Relaxed structures: Ru5Rh4Pt

One point defect at a time was put into Ru5Rh4Pt: Ru vacancy (site 4 of 5); Ru-on-Rh antisite (next to 2 Pt, 6 Rh and 4 Ru); O interstitial. The perfect cell has 40 atoms. Its lattice was held, and the atoms relaxed.

Ru5Rh4Pt (Pm), relaxed in r2SCAN:
{"group": "Pm", "cell": {"a": 2.707, "b": 4.303, "c": 11.898, "beta": 96.53}, "sites": [["Pt", "1a", 0.2683, 0, 0.5362], ["Rh", "1a", 0.6635, 0, 0.328], ["Rh", "1b", 0.3352, 0.5, 0.67], ["Rh", "1b", 0.7298, 0.5, 0.4603], ["Rh", "1b", 0.9358, 0.5, 0.8701], ["Ru", "1a", 0.0657, 0, 0.1324], ["Ru", "1a", 0.4676, 0, 0.935], ["Ru", "1a", 0.87, 0, 0.7398], ["Ru", "1b", 0.1306, 0.5, 0.2615], ["Ru", "1b", 0.5336, 0.5, 0.0667]]}

Ru5Rh4Pt (Pm), relaxed in PBEsol:
{"group": "Pm", "cell": {"a": 2.694, "b": 4.29, "c": 11.824, "beta": 96.54}, "sites": [["Pt", "1a", 0.2682, 0, 0.5359], ["Rh", "1a", 0.6639, 0, 0.3283], ["Rh", "1b", 0.3349, 0.5, 0.6696], ["Rh", "1b", 0.7302, 0.5, 0.4611], ["Rh", "1b", 0.9354, 0.5, 0.8697], ["Ru", "1a", 0.0658, 0, 0.1324], ["Ru", "1a", 0.4675, 0, 0.9348], ["Ru", "1a", 0.8698, 0, 0.7391], ["Ru", "1b", 0.1308, 0.5, 0.2622], ["Ru", "1b", 0.5336, 0.5, 0.0669]]}

A neutral Ru vacancy (site 4 of 5) in Ru5Rh4Pt (Pm), 40-atom cell, relaxed in r2SCAN:
39
Lattice="4.3033 5.4148 0 -4.3033 5.4148 0 0 -1.3537 11.8211" pbc="T T T"
Ru 0 1.377 0.763
Ru 0 4.064 0.776
Ru 0 6.768 0.779
Ru 0 9.453 0.762
Rh -2.152 2.706 1.551
Rh 2.152 2.706 1.551
Rh -2.18 5.416 1.574
Rh 2.18 5.416 1.574
Ru 0 2.707 3.084
Ru 0 5.414 3.09
Ru 0 8.126 3.084
Rh -2.159 4.07 3.877
Rh 2.159 4.07 3.877
Rh -2.158 6.76 3.879
Rh 2.158 6.76 3.879
Pt 0 1.337 5.436
Pt 0 9.491 5.435
Pt 0 4.054 5.49
Pt 0 6.772 5.498
Rh -2.15 2.705 6.361
Rh 2.15 2.705 6.361
Rh -2.161 5.413 6.358
Rh 2.161 5.413 6.358
Rh 0 0.003 7.936
Rh 0 8.119 7.945
Rh 0 2.713 7.952
Rh 0 5.416 7.952
Ru -2.156 4.065 8.73
Ru 2.156 4.065 8.73
Ru -2.154 6.765 8.732
Ru 2.154 6.765 8.732
Ru 0 4.059 10.247
Ru 0 1.338 10.285
Ru 0 6.784 10.279
Ru 0 9.479 10.263
Ru -2.155 2.714 11.039
Ru 2.155 2.714 11.039
Ru -2.154 5.407 11.04
Ru 2.154 5.407 11.04

A neutral Ru vacancy (site 4 of 5) in Ru5Rh4Pt (Pm), 40-atom cell, relaxed in PBEsol:
39
Lattice="4.2897 5.3878 0 -4.2897 5.3878 0 0 -1.347 11.7467" pbc="T T T"
Ru 0 1.366 0.764
Ru 0 4.045 0.773
Ru 0 6.733 0.776
Ru 0 9.41 0.763
Rh -2.145 2.693 1.545
Rh 2.145 2.693 1.545
Rh -2.169 5.389 1.566
Rh 2.169 5.389 1.566
Ru 0 2.69 3.072
Ru 0 5.387 3.079
Ru 0 8.088 3.073
Rh -2.152 4.05 3.858
Rh 2.152 4.05 3.858
Rh -2.151 6.726 3.86
Rh 2.151 6.726 3.86
Pt 0 1.33 5.41
Pt 0 9.444 5.408
Pt 0 4.034 5.457
Pt 0 6.738 5.465
Rh -2.143 2.693 6.314
Rh 2.143 2.693 6.314
Rh -2.154 5.387 6.31
Rh 2.154 5.387 6.31
Rh 0 0.002 7.881
Rh 0 2.698 7.896
Rh 0 5.389 7.897
Rh 0 8.079 7.89
Ru -2.148 4.044 8.666
Ru 2.148 4.044 8.666
Ru -2.147 6.732 8.668
Ru 2.147 6.732 8.668
Ru 0 1.332 10.219
Ru 0 4.038 10.185
Ru 0 6.75 10.213
Ru 0 9.431 10.197
Ru -2.148 2.699 10.969
Ru 2.148 2.699 10.969
Ru -2.147 5.382 10.97
Ru 2.147 5.382 10.97

A neutral Ru-on-Rh antisite (next to 2 Pt, 6 Rh and 4 Ru) in Ru5Rh4Pt (Pm), 40-atom cell, relaxed in r2SCAN:
40
Lattice="4.3033 5.4148 0 -4.3033 5.4148 0 0 -1.3537 11.8211" pbc="T T T"
Ru 0 1.354 0.772
Ru 0.002 4.061 0.767
Ru 0 6.768 0.772
Ru -0.002 9.476 0.767
Rh -2.152 2.71 1.544
Rh 2.152 2.705 1.542
Rh -2.152 5.409 1.543
Rh 2.152 5.415 1.54
Ru 0.013 -0.001 3.082
Ru -0.014 2.709 3.083
Ru -0.013 5.413 3.082
Ru 0.014 8.123 3.083
Ru -2.152 4.061 3.887
Rh 2.152 4.061 3.902
Rh -2.152 6.755 3.901
Rh 2.152 6.78 3.903
Pt 0 1.353 5.487
Pt -0.008 4.061 5.479
Pt 0 6.768 5.487
Pt 0.008 9.476 5.479
Rh -2.152 2.712 6.363
Rh 2.152 2.71 6.379
Rh -2.152 5.413 6.364
Rh 2.152 5.414 6.378
Rh 0.002 0.001 7.942
Rh -0.003 2.708 7.943
Rh -0.002 5.416 7.942
Rh 0.003 8.123 7.943
Ru -2.152 4.06 8.728
Ru 2.152 4.061 8.727
Ru -2.152 6.775 8.732
Ru 2.152 6.765 8.733
Ru -0.001 1.356 10.256
Ru -0.002 4.061 10.255
Ru 0.001 6.771 10.256
Ru 0.002 9.476 10.255
Ru -2.152 2.707 11.031
Ru 2.152 2.707 11.034
Ru -2.152 5.417 11.028
Ru 2.152 5.411 11.028

A neutral Ru-on-Rh antisite (next to 2 Pt, 6 Rh and 4 Ru) in Ru5Rh4Pt (Pm), 40-atom cell, relaxed in PBEsol:
40
Lattice="4.2897 5.3878 0 -4.2897 5.3878 0 0 -1.347 11.7467" pbc="T T T"
Ru 0 1.347 0.769
Ru 0.001 4.041 0.765
Ru 0 6.735 0.769
Ru -0.001 9.428 0.765
Rh -2.145 2.697 1.538
Rh 2.145 2.692 1.536
Rh -2.145 5.383 1.536
Rh 2.145 5.388 1.534
Ru 0.012 -0.002 3.07
Ru -0.013 2.695 3.071
Ru -0.012 5.386 3.07
Ru 0.013 8.082 3.071
Ru -2.145 4.041 3.87
Rh 2.145 4.041 3.881
Rh -2.145 6.724 3.88
Rh 2.145 6.746 3.881
Pt -0.008 4.04 5.449
Pt 0.008 9.428 5.449
Pt 0 1.346 5.456
Pt 0 6.734 5.456
Rh -2.145 2.698 6.317
Rh 2.145 2.696 6.33
Rh -2.145 5.386 6.317
Rh 2.145 5.387 6.329
Rh 0.002 0.001 7.888
Rh -0.002 2.694 7.889
Rh -0.002 5.388 7.888
Rh 0.002 8.082 7.889
Ru -2.145 4.041 8.664
Ru 2.145 4.041 8.664
Ru -2.145 6.741 8.668
Ru 2.145 6.732 8.669
Ru -0.001 1.349 10.192
Ru -0.002 4.041 10.192
Ru 0.001 6.737 10.192
Ru 0.002 9.429 10.192
Ru -2.145 2.694 10.961
Ru 2.145 2.694 10.963
Ru -2.145 5.39 10.957
Ru 2.145 5.385 10.957

A neutral O interstitial in Ru5Rh4Pt (Pm), 40-atom cell, relaxed in r2SCAN:
41
Lattice="4.3033 5.4148 0 -4.3033 5.4148 0 0 -1.3537 11.8211" pbc="T T T"
Ru -0.017 4.062 0.603
Ru -0.055 1.339 0.774
Ru -0.055 6.786 0.774
Ru -0.062 9.477 0.808
Rh -2.264 5.479 1.524
Rh 2.038 8.06 1.521
Rh 2.101 2.716 1.558
Rh 2.101 5.405 1.559
O -0.758 4.056 2.467
Ru -0.056 0.019 3.111
Ru -0.055 8.103 3.113
Ru 0.079 2.504 3.25
Ru 0.076 5.616 3.244
Rh 2.145 4.06 3.938
Rh -2.272 4.059 3.99
Rh -2.146 6.749 3.997
Rh 2.157 6.784 3.993
Pt -0.024 4.063 5.519
Pt -0.033 9.476 5.534
Pt -0.013 1.328 5.574
Pt -0.011 6.796 5.568
Rh -2.166 2.715 6.435
Rh 2.116 2.713 6.417
Rh -2.165 5.408 6.436
Rh 2.115 5.411 6.422
Rh -0.038 -0.007 7.971
Rh -0.031 2.712 7.977
Rh -0.032 5.417 7.976
Rh -0.036 8.126 7.98
Ru -2.184 6.763 8.749
Ru -2.193 4.068 8.762
Ru 2.119 4.062 8.76
Ru 2.114 6.767 8.752
Ru -0.043 1.362 10.275
Ru -0.043 4.051 10.275
Ru -0.038 6.756 10.269
Ru -0.04 9.493 10.282
Ru -2.23 2.705 11.028
Ru 2.132 2.707 11.037
Ru -2.193 5.421 11.052
Ru 2.109 5.41 11.052

A neutral O interstitial in Ru5Rh4Pt (Pm), 40-atom cell, relaxed in PBEsol:
41
Lattice="4.2897 5.3878 0 -4.2897 5.3878 0 0 -1.347 11.7467" pbc="T T T"
Ru -0.017 4.042 0.606
Ru -0.056 1.332 0.775
Ru -0.056 6.753 0.773
Ru -0.062 9.43 0.802
Rh -2.253 5.447 1.521
Rh 2.035 8.024 1.519
Rh 2.095 2.701 1.554
Rh 2.095 5.38 1.555
O -0.753 4.035 2.448
Ru -0.053 0.013 3.103
Ru -0.053 8.067 3.104
Ru 0.073 2.495 3.23
Ru 0.07 5.583 3.225
Rh 2.133 4.04 3.919
Rh -2.252 4.04 3.962
Rh -2.141 6.717 3.973
Rh 2.148 6.75 3.969
Pt -0.014 1.323 5.541
Pt -0.023 4.042 5.489
Pt -0.012 6.76 5.535
Pt -0.032 9.428 5.498
Rh -2.161 2.702 6.384
Rh 2.111 2.699 6.37
Rh -2.16 5.381 6.384
Rh 2.11 5.383 6.374
Rh -0.037 -0.008 7.917
Rh -0.032 2.698 7.923
Rh -0.033 5.39 7.921
Rh -0.035 8.086 7.927
Ru -2.185 4.047 8.699
Ru 2.111 4.042 8.696
Ru -2.178 6.73 8.687
Ru 2.107 6.733 8.69
Ru -0.042 1.353 10.209
Ru -0.042 4.034 10.21
Ru -0.039 6.724 10.207
Ru -0.041 9.443 10.219
Ru -2.221 2.692 10.959
Ru 2.123 2.694 10.968
Ru -2.186 5.394 10.982
Ru 2.102 5.384 10.982
